Relaxed structures: MoSeTe

Sheets with different numbers of (0001) layers were taken from layered MoSeTe, stacked as in the bulk. Indices refer to the conventional cell of the ordered crystal (P-3m1). Each sheet stands free in vacuum, and its atoms and in-plane lattice relaxed.

MoSeTe (P-3m1), relaxed in PBE+D3(BJ) (VASP):
{"group": "P-3m1", "cell": {"a": 3.386, "c": 13.225}, "sites": [["Mo", "2d", "1/3", "2/3", 0.2645], ["Se", "2d", "1/3", "2/3", 0.6128], ["Te", "2d", "1/3", "2/3", 0.8773]]}

MoSeTe (P-3m1), relaxed in LDA (GPAW):
{"group": "P-3m1", "cell": {"a": 3.353, "c": 13.229}, "sites": [["Mo", "2d", "1/3", "2/3", 0.2652], ["Se", "2d", "1/3", "2/3", 0.6136], ["Te", "2d", "1/3", "2/3", 0.8744]]}

A sheet of MoSeTe (P-3m1), 1 layer, relaxed in PBE+D3(BJ) (VASP):
3
Lattice="3.3924 0 0 -1.6962 2.9379 0 0 0 16.4976" pbc="T T F"
Te 1.696 0.979 6.5
Mo 0 1.959 8.374
Se 1.696 0.979 9.998

A sheet of MoSeTe (P-3m1), 1 layer, relaxed in LDA (GPAW):
3
Lattice="3.3481 0 0 -1.6741 2.8996 0 0 0 16.4976" pbc="T T F"
Te 1.674 0.967 6.526
Mo 0 1.933 8.372
Se 1.674 0.967 9.974

A sheet of MoSeTe (P-3m1), 2 layers, relaxed in PBE+D3(BJ) (VASP):
6
Lattice="3.3902 0 0 -1.6951 2.936 0 0 0 22.9791" pbc="T T F"
Te 1.695 0.979 6.492
Mo 0 1.957 8.365
Se 1.695 0.979 9.989
Se 0 1.957 12.991
Mo 1.695 0.979 14.614
Te 0 1.957 16.487

A sheet of MoSeTe (P-3m1), 2 layers, relaxed in LDA (GPAW):
6
Lattice="3.3506 0 0 -1.6753 2.9017 0 0 0 22.9791" pbc="T T F"
Te 1.675 0.967 6.535
Mo 0 1.934 8.379
Se 1.675 0.967 9.984
Se 0 1.934 12.995
Mo 1.675 0.967 14.6
Te 0 1.934 16.444

A sheet of MoSeTe (P-3m1), 3 layers, relaxed in PBE+D3(BJ) (VASP):
9
Lattice="3.3879 0 0 -1.694 2.934 0 0 0 29.7233" pbc="T T F"
Te 1.694 0.978 6.479
Mo 0 1.956 8.353
Se 1.694 0.978 9.978
Se 0 1.956 12.982
Mo 1.694 0.978 14.606
Te 0 1.956 16.48
Te 1.694 0.978 19.743
Mo 0 1.956 21.62
Se 1.694 0.978 23.245

A sheet of MoSeTe (P-3m1), 3 layers, relaxed in LDA (GPAW):
9
Lattice="3.3511 0 0 -1.6756 2.9021 0 0 0 29.7233" pbc="T T F"
Te 1.676 0.967 6.522
Mo 0 1.935 8.365
Se 1.676 0.967 9.97
Se 0 1.935 12.985
Mo 1.676 0.967 14.59
Te 0 1.935 16.438
Te 1.676 0.967 19.773
Mo 0 1.935 21.622
Se 1.676 0.967 23.222
